Crystal record: Ti2MnRu (P4/mmm)

This crystal was built from Ti2MnCo (P4/mmm; itself made from TiFe by substitution) by replacing Co by Ru.

PBE: plane-wave DFT (our DFT code), gave the structure
SevenNet-l3i5: machine-learned potential, relaxed for itself
r2SCAN: meta-GGA DFT (VASP), at the PBE geometry
LDA: plane-wave DFT (VASP), relaxed for itself

Computing times, on virtual CPUs of a shared Intel Xeon (Granite Rapids) server
Method | k-points | One run
PBE (our DFT code) | 13×13×7 | 2.1 min on 1 CPU
LDA (VASP) | 13×13×7 | not given
r2SCAN (VASP) | 13×13×7 | not given
SevenNet-l3i5 | n/a | under 1 s on 1 CPU
One run is the wall time to compute the 4-atom cell from scratch, at fixed geometry with those k-points, plus any analysis of its bands, orbitals and charges, which differs between methods.

The density of states is a broadened average over interpolated bands, and can be 20% or more from the value at the Fermi level itself. The formation energy's elemental references include antiferromagnetic fcc Mn. Bulk Ti2MnRu was computed with parallel spins. At its relaxed geometry under PBE, the lower of two antiparallel starts ends within 15 meV per magnetic atom, so the true order is left open.

Tetragonal, P4/mmm (No. 123), with a = 3.031 Å, c = 6.078 Å
Ti 2g (0, 0, 0.258)
Mn 1d (1/2, 1/2, 1/2)
Ru 1c (1/2, 1/2, 0)

Formation energy (eV/atom): PBE gives −0.524, SevenNet-l3i5 gives −0.562, LDA gives −0.550
Spin moment per atom (μB): PBE gives 0.11, r2SCAN gives 0.14, LDA gives 0.06
Volume per atom (Å³): PBE gives 13.96, SevenNet-l3i5 gives 14.16, LDA gives 13.06
Bulk modulus (GPa): PBE gives 190, SevenNet-l3i5 gives 177
Density of states at E_F (states/eV per atom): PBE gives 0.63, r2SCAN gives 0.50, LDA gives 0.76
Shear modulus (GPa): PBE gives 86, SevenNet-l3i5 gives 32
Debye temperature from elasticity (K): PBE gives 469, SevenNet-l3i5 gives 289
Highest phonon at Γ (cm⁻¹): PBE gives 336, SevenNet-l3i5 gives 284

It has no band gap in PBE, and the states at the Fermi level are mainly Mn d and Ti d.

At 0 K, PBE finds no imaginary vibration at the zone centre.